Relaxed structures: TaNbO5

Shear strain was applied to TaNbO5 between [001] and [010]. The strain is the decrease of the right angle between them, in hundredths of a radian. Indices refer to the conventional cell of the ordered crystal (P2/m). Only the atoms relaxed in the strained cells.

TaNbO5 (P2/m), relaxed in PBEsol (GPAW):
{"group": "P2/m", "cell": {"a": 6.194, "b": 3.775, "c": 7.329, "beta": 90.25}, "sites": [["Nb", "2m", 0.2764, 0, 0.6189], ["O", "1c", 0, 0, 0.5], ["O", "1d", 0.5, 0, 0], ["O", "2m", 0.11, 0, 0.8598], ["O", "2m", 0.3886, 0, 0.3616], ["O", "2n", 0.1979, 0.5, 0.1608], ["O", "2n", 0.3024, 0.5, 0.6592], ["Ta", "2m", 0.2238, 0, 0.119]]}

TaNbO5 (P2/m), +0.75% shear strain between [001] and [010], relaxed in r2SCAN (VASP):
{"group": "P-1", "cell": {"a": 3.787, "b": 6.219, "c": 7.341, "alpha": 89.58, "beta": 89.57, "gamma": 90.0}, "sites": [["Nb", "2i", 0.0157, 0.7762, 0.3804], ["O", "1a", 0, 0, 0], ["O", "1g", 0, 0.5, 0.5], ["O", "2i", 0.0005, 0.3914, 0.8594], ["O", "2i", 0.0026, 0.8878, 0.639], ["O", "2i", 0.4986, 0.1964, 0.6597], ["O", "2i", 0.4989, 0.3003, 0.1565], ["Ta", "2i", 0.0008, 0.7248, 0.8818]]}

TaNbO5 (P2/m), +0.75% shear strain between [001] and [010], relaxed in PBEsol (GPAW):
{"group": "P-1", "cell": {"a": 3.775, "b": 6.194, "c": 7.329, "alpha": 89.75, "beta": 89.57, "gamma": 90.0}, "sites": [["Nb", "2i", 0.0232, 0.7764, 0.3809], ["O", "1a", 0, 0, 0], ["O", "1g", 0, 0.5, 0.5], ["O", "2i", 0.0012, 0.3898, 0.8599], ["O", "2i", 0.004, 0.8893, 0.6386], ["O", "2i", 0.4985, 0.3023, 0.1611], ["O", "2i", 0.4988, 0.1976, 0.6601], ["Ta", "2i", 0.0008, 0.7238, 0.8809]]}

TaNbO5 (P2/m), +1.5% shear strain between [001] and [010], relaxed in r2SCAN (VASP):
{"group": "P-1", "cell": {"a": 3.788, "b": 6.219, "c": 7.341, "alpha": 89.58, "beta": 89.14, "gamma": 89.99}, "sites": [["Nb", "2i", 0.0172, 0.7762, 0.3803], ["O", "1a", 0, 0, 0], ["O", "1g", 0, 0.5, 0.5], ["O", "2i", 0.0001, 0.3915, 0.8594], ["O", "2i", 0.0035, 0.8879, 0.6389], ["O", "2i", 0.498, 0.1963, 0.66], ["O", "2i", 0.4982, 0.3001, 0.1563], ["Ta", "2i", 0.0015, 0.7248, 0.8818]]}

TaNbO5 (P2/m), +1.5% shear strain between [001] and [010], relaxed in PBEsol (GPAW):
{"group": "P-1", "cell": {"a": 3.775, "b": 6.194, "c": 7.329, "alpha": 89.75, "beta": 89.14, "gamma": 90.0}, "sites": [["Nb", "2i", 0.0236, 0.7764, 0.3811], ["O", "1a", 0, 0, 0], ["O", "1g", 0, 0.5, 0.5], ["O", "2i", 0.0006, 0.3898, 0.8598], ["O", "2i", 0.0048, 0.8892, 0.6386], ["O", "2i", 0.4978, 0.3022, 0.1608], ["O", "2i", 0.4982, 0.1975, 0.6602], ["Ta", "2i", 0.0015, 0.7238, 0.881]]}

TaNbO5 (P2/m), +2.25% shear strain between [001] and [010], relaxed in r2SCAN (VASP):
{"group": "P-1", "cell": {"a": 3.788, "b": 6.219, "c": 7.341, "alpha": 89.58, "beta": 88.71, "gamma": 89.99}, "sites": [["Nb", "2i", 0.0181, 0.7762, 0.3803], ["O", "1a", 0, 0, 0], ["O", "1g", 0, 0.5, 0.5], ["O", "2i", 0.0002, 0.6086, 0.1406], ["O", "2i", 0.0045, 0.888, 0.6389], ["O", "2i", 0.4975, 0.3002, 0.1566], ["O", "2i", 0.4977, 0.1964, 0.6603], ["Ta", "2i", 0.0022, 0.7248, 0.8817]]}

TaNbO5 (P2/m), +2.25% shear strain between [001] and [010], relaxed in PBEsol (GPAW):
{"group": "P-1", "cell": {"a": 3.775, "b": 6.194, "c": 7.33, "alpha": 89.75, "beta": 88.71, "gamma": 89.99}, "sites": [["Nb", "2i", 0.0247, 0.7764, 0.381], ["O", "1a", 0, 0, 0], ["O", "1g", 0, 0.5, 0.5], ["O", "2i", 0.0002, 0.3898, 0.8598], ["O", "2i", 0.0058, 0.8893, 0.6386], ["O", "2i", 0.497, 0.3022, 0.1609], ["O", "2i", 0.4978, 0.1974, 0.6606], ["Ta", "2i", 0.0021, 0.7238, 0.881]]}
